Relaxed structures: TiSnS3Se

One point defect at a time was put into TiSnS3Se: S vacancy (site 2 of 3); Ti-on-Sn antisite; Se-on-Sn antisite. The perfect cell has 24 atoms. Its lattice was held, and the atoms relaxed.

TiSnS3Se (P3m1), relaxed in PBE+D3(BJ) (VASP):
{"group": "P3m1", "cell": {"a": 3.557, "c": 11.66}, "sites": [["S", "1a", 0, 0, 0.0101], ["S", "1b", "1/3", "2/3", 0.2512], ["S", "1c", "2/3", "1/3", 0.7499], ["Se", "1a", 0, 0, 0.4974], ["Sn", "1b", "1/3", "2/3", 0.8799], ["Ti", "1c", "2/3", "1/3", 0.3615]]}

A neutral S vacancy (site 2 of 3) in TiSnS3Se (P3m1), 24-atom cell, relaxed in PBE+D3(BJ) (VASP):
23
Lattice="7.1132 0 0 -3.5566 6.1602 0 0 0 11.6605" pbc="T T T"
Sn 1.911 0.94 1.164
Sn 5.195 0.94 1.164
Sn 3.553 4.116 1.415
Sn -0.003 3.789 2.012
S 3.553 2.047 2.873
S -1.918 5.39 2.95
S 1.911 5.39 2.95
Se 3.553 0.04 5.836
Se -1.762 3.116 5.817
Se 1.755 3.116 5.817
Se 7.11 0.004 5.858
Ti 3.553 1.992 7.4
Ti -0.003 2.146 7.413
Ti -1.827 5.156 7.429
Ti 1.821 5.156 7.429
S 1.785 1.062 8.704
S 5.321 1.062 8.704
S -0.003 4.119 8.705
S 3.553 4.133 8.717
S 3.553 6.152 11.475
S -1.762 3.068 11.602
S 1.755 3.068 11.602
S -0.003 5.782 11.574

A neutral Ti-on-Sn antisite in TiSnS3Se (P3m1), 24-atom cell, relaxed in PBE+D3(BJ) (VASP):
{"group": "P3m1", "cell": {"a": 7.113, "c": 11.66}, "sites": [["S", "1a", 0, 0, 0.7475], ["S", "1b", "1/3", "2/3", 0.2485], ["S", "1c", "2/3", "1/3", 0.9889], ["S", "3d", 0.1564, 0.3128, 0.9946], ["S", "3d", 0.3258, 0.1629, 0.2467], ["S", "3d", 0.5, 0, 0.7489], ["Se", "1c", "2/3", "1/3", 0.5019], ["Se", "3d", 0.1668, 0.3336, 0.5022], ["Sn", "3d", 0.0037, 0.5019, 0.1152], ["Ti", "1a", 0, 0, 0.1358], ["Ti", "1b", "1/3", "2/3", 0.6383], ["Ti", "3d", 0.3339, 0.167, 0.6387]]}

A neutral Se-on-Sn antisite in TiSnS3Se (P3m1), 24-atom cell, relaxed in PBE+D3(BJ) (VASP):
{"group": "P3m1", "cell": {"a": 7.113, "c": 11.66}, "sites": [["S", "1a", 0, 0, 0.7472], ["S", "1b", "1/3", "2/3", 0.2494], ["S", "1c", "2/3", "1/3", 0.9908], ["S", "3d", 0.1639, 0.3278, 0.991], ["S", "3d", 0.3286, 0.1643, 0.2498], ["S", "3d", 0.5005, 0.0011, 0.749], ["Se", "1a", 0, 0, 0.1209], ["Se", "1c", "2/3", "1/3", 0.5012], ["Se", "3d", 0.1673, 0.3346, 0.5026], ["Sn", "3d", 0, 0.5, 0.1202], ["Ti", "1b", "1/3", "2/3", 0.6395], ["Ti", "3d", 0.3329, 0.1664, 0.6377]]}
